Sc4InB2S (P-6m2)

Sc4InB2S was modelled from Sc4InC2S (P-6m2) by replacing C by B.

Method
The geometry is from r2SCAN (our DFT code, 500 eV cutoff) under symmetry constraints. Values from PBEsol (our DFT code) follow a separate relaxation.

Computing times, on virtual CPUs of a shared Intel Xeon server
Method | k-points | One run
r2SCAN (our DFT code) | 12×12×3 | 72 s on 1 CPU
PBEsol (our DFT code) | 12×12×3 | 59 s on 1 CPU
LAK (VASP) | 12×12×3 | not given
v2-sregTM (VASP) | 12×12×3 | not given
HSE06 (our DFT code) | 10×10×3 | 76 s on 6 CPUs
HISS (our DFT code) | 10×10×3 | 77 s on 6 CPUs
One run is the wall time to compute the 8-atom cell from scratch, at fixed geometry with those k-points, plus any analysis of its bands, orbitals and charges, which differs between methods.

The formation energy's elemental references include the S8 molecule. The resistivity is only the part that phonons cause in a perfect, ordered crystal, by the Boltzmann equation with harmonic phonons and no thermal expansion. In tests, half of 74 compounds measured 1.1 to 2 times r2SCAN's value, or 1.2 to 2.1 times PBEsol's, in part from their defects. A quarter measured more, carbides often several times as much, and a few about a third less than was computed. The mean over directions is the inverse of the mean conductivity, and is near a polycrystal's value.

Properties
Property | r2SCAN | PBEsol
Formation energy (eV/atom) | −0.752 | −0.659
Volume per atom (Å³) | 18.22 | 17.58
Resistivity from phonons at 300 K (mean over directions), in μΩ cm | n/a | 64.6
Bulk modulus (GPa) | n/a | 86

It has no band gap in r2SCAN. It has none in HSE06 or HISS either.

Stability
At 0 K, r2SCAN finds an imaginary vibration in a supercell of 400 atoms, which may only come from too few k-points, though PBEsol finds no imaginary vibration in a supercell of 256 atoms.

Structure
Hexagonal, P-6m2 (No. 187), with a = 3.428 Å, c = 14.323 Å
B 2h (1/3, 2/3, 0.2781)
S 1b (0, 0, 1/2)
Sc 2i (2/3, 1/3, 0.3785), 2g (0, 0, 0.1800)
In 1e (2/3, 1/3, 0)